Relaxed structures: TiCoPtAl

A uniaxial stress strained TiCoPtAl along [001]. Positive strain is tensile. The atoms and the rest of the lattice relaxed, so that the only stress is the imposed one.

TiCoPtAl (F-43m), spin-polarized, relaxed in PBEsol (VASP):
{"group": "F-43m", "cell": {"a": 6.017}, "sites": [["Al", "4b", 0, 0, 0.5], ["Co", "4d", 0.25, 0.25, 0.75], ["Pt", "4c", 0.25, 0.25, 0.25], ["Ti", "4a", 0, 0, 0]]}

TiCoPtAl (F-43m), spin-polarized, relaxed in WC (GPAW):
{"group": "F-43m", "cell": {"a": 6.035}, "sites": [["Al", "4b", 0, 0, 0.5], ["Co", "4c", 0.25, 0.25, 0.25], ["Pt", "4d", 0.25, 0.25, 0.75], ["Ti", "4a", 0, 0, 0]]}

TiCoPtAl (F-43m), spin-polarized, relaxed in OFR2 (VASP):
{"group": "F-43m", "cell": {"a": 6.034}, "sites": [["Al", "4b", 0, 0, 0.5], ["Co", "4d", 0.25, 0.25, 0.75], ["Pt", "4c", 0.25, 0.25, 0.25], ["Ti", "4a", 0, 0, 0]]}

TiCoPtAl (F-43m), spin-polarized, relaxed in r2SCAN+rVV10 (VASP):
{"group": "F-43m", "cell": {"a": 6.054}, "sites": [["Al", "4b", 0, 0, 0.5], ["Co", "4c", 0.25, 0.25, 0.25], ["Pt", "4d", 0.25, 0.25, 0.75], ["Ti", "4a", 0, 0, 0]]}

TiCoPtAl (F-43m), -2.4% uniaxial strain along [001], spin-polarized, relaxed in PBEsol (VASP):
{"group": "I-4m2", "cell": {"a": 4.301, "c": 5.872}, "sites": [["Al", "2b", 0, 0, 0.5], ["Co", "2d", 0, 0.5, 0.75], ["Pt", "2c", 0, 0.5, 0.25], ["Ti", "2a", 0, 0, 0]]}

TiCoPtAl (F-43m), -2.4% uniaxial strain along [001], spin-polarized, relaxed in r2SCAN+rVV10 (VASP):
{"group": "I-4m2", "cell": {"a": 4.32, "c": 5.909}, "sites": [["Al", "2b", 0, 0, 0.5], ["Co", "2d", 0, 0.5, 0.75], ["Pt", "2c", 0, 0.5, 0.25], ["Ti", "2a", 0, 0, 0]]}

TiCoPtAl (F-43m), -1.2% uniaxial strain along [001], spin-polarized, relaxed in PBEsol (VASP):
{"group": "I-4m2", "cell": {"a": 4.279, "c": 5.945}, "sites": [["Al", "2b", 0, 0, 0.5], ["Co", "2c", 0, 0.5, 0.25], ["Pt", "2d", 0, 0.5, 0.75], ["Ti", "2a", 0, 0, 0]]}

TiCoPtAl (F-43m), -1.2% uniaxial strain along [001], spin-polarized, relaxed in r2SCAN+rVV10 (VASP):
{"group": "I-4m2", "cell": {"a": 4.3, "c": 5.982}, "sites": [["Al", "2b", 0, 0, 0.5], ["Co", "2d", 0, 0.5, 0.75], ["Pt", "2c", 0, 0.5, 0.25], ["Ti", "2a", 0, 0, 0]]}

TiCoPtAl (F-43m), +1.2% uniaxial strain along [001], spin-polarized, relaxed in PBEsol (VASP):
{"group": "I-4m2", "cell": {"a": 4.226, "c": 6.089}, "sites": [["Al", "2b", 0, 0, 0.5], ["Co", "2d", 0, 0.5, 0.75], ["Pt", "2c", 0, 0.5, 0.25], ["Ti", "2a", 0, 0, 0]]}

TiCoPtAl (F-43m), +1.2% uniaxial strain along [001], spin-polarized, relaxed in r2SCAN+rVV10 (VASP):
{"group": "I-4m2", "cell": {"a": 4.262, "c": 6.127}, "sites": [["Al", "2b", 0, 0, 0.5], ["Co", "2d", 0, 0.5, 0.75], ["Pt", "2c", 0, 0.5, 0.25], ["Ti", "2a", 0, 0, 0]]}

TiCoPtAl (F-43m), +2.4% uniaxial strain along [001], spin-polarized, relaxed in PBEsol (VASP):
{"group": "I-4m2", "cell": {"a": 4.195, "c": 6.161}, "sites": [["Al", "2b", 0, 0, 0.5], ["Co", "2d", 0, 0.5, 0.75], ["Pt", "2c", 0, 0.5, 0.25], ["Ti", "2a", 0, 0, 0]]}

TiCoPtAl (F-43m), +2.4% uniaxial strain along [001], spin-polarized, relaxed in WC (GPAW):
{"group": "I-4m2", "cell": {"a": 4.212, "c": 6.18}, "sites": [["Al", "2b", 0, 0, 0.5], ["Co", "2d", 0, 0.5, 0.75], ["Pt", "2c", 0, 0.5, 0.25], ["Ti", "2a", 0, 0, 0]]}

TiCoPtAl (F-43m), +2.4% uniaxial strain along [001], spin-polarized, relaxed in OFR2 (VASP):
{"group": "I-4m2", "cell": {"a": 4.226, "c": 6.179}, "sites": [["Al", "2b", 0, 0, 0.5], ["Co", "2d", 0, 0.5, 0.75], ["Pt", "2c", 0, 0.5, 0.25], ["Ti", "2a", 0, 0, 0]]}

TiCoPtAl (F-43m), +2.4% uniaxial strain along [001], spin-polarized, relaxed in r2SCAN+rVV10 (VASP) (doubtful):
{"group": "I-4m2", "cell": {"a": 4.244, "c": 6.2}, "sites": [["Al", "2b", 0, 0, 0.5], ["Co", "2d", 0, 0.5, 0.75], ["Pt", "2c", 0, 0.5, 0.25], ["Ti", "2a", 0, 0, 0]]}

TiCoPtAl (F-43m), +2.4% uniaxial strain along [001], other dimensions held, spin-polarized, relaxed in PBEsol (VASP):
{"group": "I-4m2", "cell": {"a": 4.255, "c": 6.161}, "sites": [["Al", "2b", 0, 0, 0.5], ["Co", "2d", 0, 0.5, 0.75], ["Pt", "2c", 0, 0.5, 0.25], ["Ti", "2a", 0, 0, 0]]}

TiCoPtAl (F-43m), +2.4% uniaxial strain along [001], other dimensions held, spin-polarized, relaxed in r2SCAN+rVV10 (VASP):
{"group": "I-4m2", "cell": {"a": 4.281, "c": 6.2}, "sites": [["Al", "2b", 0, 0, 0.5], ["Co", "2d", 0, 0.5, 0.75], ["Pt", "2c", 0, 0.5, 0.25], ["Ti", "2a", 0, 0, 0]]}
